Relaxed structures: Y8C3NS4

One point defect at a time was put into Y8C3NS4: S vacancy (site 1 of 2); S vacancy (site 2 of 2). The perfect cell has 32 atoms. Its lattice was held, and the atoms relaxed.

Y8C3NS4 (R-3m), relaxed in r2SCAN+SOC:
{"group": "R-3m", "cell": {"a": 7.388, "c": 18.942}, "sites": [["C", "9d", 0, 0.5, 0.5], ["N", "3b", 0, 0, 0.5], ["S", "3a", 0, 0, 0], ["S", "9e", 0, 0.5, 0], ["Y", "6c", 0, 0, 0.2381], ["Y", "18h", 0.001, 0.5005, 0.763]]}

A neutral S vacancy (site 1 of 2) in Y8C3NS4 (R-3m), 32-atom cell, relaxed in r2SCAN:
{"group": "R-3m", "cell": {"a": 7.389, "c": 37.878}, "sites": [["C", "18h", 0.0003, 0.5002, 0.7498], ["N", "6c", 0, 0, 0.251], ["S", "3b", 0, 0, 0.5], ["S", "9d", 0, 0.5, 0.5], ["S", "9e", 0, 0.5, 0], ["Y", "6c", 0, 0, 0.1189], ["Y", "6c", 0, 0, 0.3809], ["Y", "18h", 0.001, 0.5005, 0.6186], ["Y", "18h", 0.0016, 0.5008, 0.1185]]}

A neutral S vacancy (site 1 of 2) in Y8C3NS4 (R-3m), 32-atom cell, relaxed in PBEsol:
{"group": "R-3m", "cell": {"a": 7.309, "c": 37.419}, "sites": [["C", "18h", 0.0007, 0.5003, 0.7497], ["N", "6c", 0, 0, 0.2513], ["S", "3b", 0, 0, 0.5], ["S", "9d", 0, 0.5, 0.5], ["S", "9e", 0, 0.5, 0], ["Y", "6c", 0, 0, 0.1192], ["Y", "6c", 0, 0, 0.3807], ["Y", "18h", 0.0014, 0.5007, 0.3816], ["Y", "18h", 0.0017, 0.5008, 0.1189]]}

A neutral S vacancy (site 1 of 2) in Y8C3NS4 (R-3m), 32-atom cell, relaxed in r2SCAN+SOC:
{"group": "R-3m", "cell": {"a": 7.388, "c": 37.884}, "sites": [["C", "18h", 0.0004, 0.5002, 0.7498], ["N", "6c", 0, 0, 0.251], ["S", "3b", 0, 0, 0.5], ["S", "9d", 0, 0.5, 0.5], ["S", "9e", 0, 0.5, 0], ["Y", "6c", 0, 0, 0.1189], ["Y", "6c", 0, 0, 0.3809], ["Y", "18h", 0.001, 0.5005, 0.6186], ["Y", "18h", 0.0016, 0.5008, 0.1185]]}

A neutral S vacancy (site 2 of 2) in Y8C3NS4 (R-3m), 32-atom cell, relaxed in r2SCAN:
{"group": "C2/m", "cell": {"a": 12.798, "b": 7.389, "c": 13.327, "beta": 108.67}, "sites": [["C", "4i", 0.2492, 0.5, 0.7469], ["C", "8j", 0.0001, 0.2497, 0.7493], ["N", "4i", 0.2497, 0.5, 0.2503], ["S", "2a", 0, 0, 0], ["S", "2b", 0, 0.5, 0], ["S", "2d", 0, 0.5, 0.5], ["S", "4e", 0.25, 0.25, 0], ["S", "4f", 0.25, 0.25, 0.5], ["Y", "4i", 0.1178, 0.5, 0.3555], ["Y", "4i", 0.118, 0, 0.8551], ["Y", "4i", 0.1186, 0, 0.3578], ["Y", "4i", 0.1191, 0.5, 0.8571], ["Y", "8j", 0.131, 0.2495, 0.1446], ["Y", "8j", 0.1314, 0.25, 0.6443]]}

A neutral S vacancy (site 2 of 2) in Y8C3NS4 (R-3m), 32-atom cell, relaxed in PBEsol:
{"group": "C2/m", "cell": {"a": 12.659, "b": 7.309, "c": 13.167, "beta": 108.69}, "sites": [["C", "4i", 0.2489, 0.5, 0.7462], ["C", "8j", 0.0002, 0.2493, 0.7492], ["N", "4i", 0.2499, 0, 0.7495], ["S", "2a", 0, 0, 0], ["S", "2b", 0, 0.5, 0], ["S", "2d", 0, 0.5, 0.5], ["S", "4e", 0.25, 0.25, 0], ["S", "4f", 0.25, 0.25, 0.5], ["Y", "4i", 0.1183, 0.5, 0.3562], ["Y", "4i", 0.1187, 0, 0.8563], ["Y", "4i", 0.1191, 0, 0.3573], ["Y", "4i", 0.1193, 0.5, 0.8583], ["Y", "8j", 0.1306, 0.2501, 0.1433], ["Y", "8j", 0.132, 0.2506, 0.6448]]}

A neutral S vacancy (site 2 of 2) in Y8C3NS4 (R-3m), 32-atom cell, relaxed in r2SCAN+SOC:
{"group": "C2/m", "cell": {"a": 12.797, "b": 7.388, "c": 13.329, "beta": 108.66}, "sites": [["C", "4i", 0.2492, 0.5, 0.7469], ["C", "8j", 0.0001, 0.2497, 0.7493], ["N", "4i", 0.2497, 0.5, 0.2503], ["S", "2a", 0, 0, 0], ["S", "2b", 0, 0.5, 0], ["S", "2d", 0, 0.5, 0.5], ["S", "4e", 0.25, 0.25, 0], ["S", "4f", 0.25, 0.25, 0.5], ["Y", "4i", 0.1177, 0.5, 0.3555], ["Y", "4i", 0.118, 0, 0.8551], ["Y", "4i", 0.1186, 0, 0.3577], ["Y", "4i", 0.1191, 0.5, 0.8571], ["Y", "8j", 0.131, 0.2495, 0.1445], ["Y", "8j", 0.1314, 0.2501, 0.6444]]}
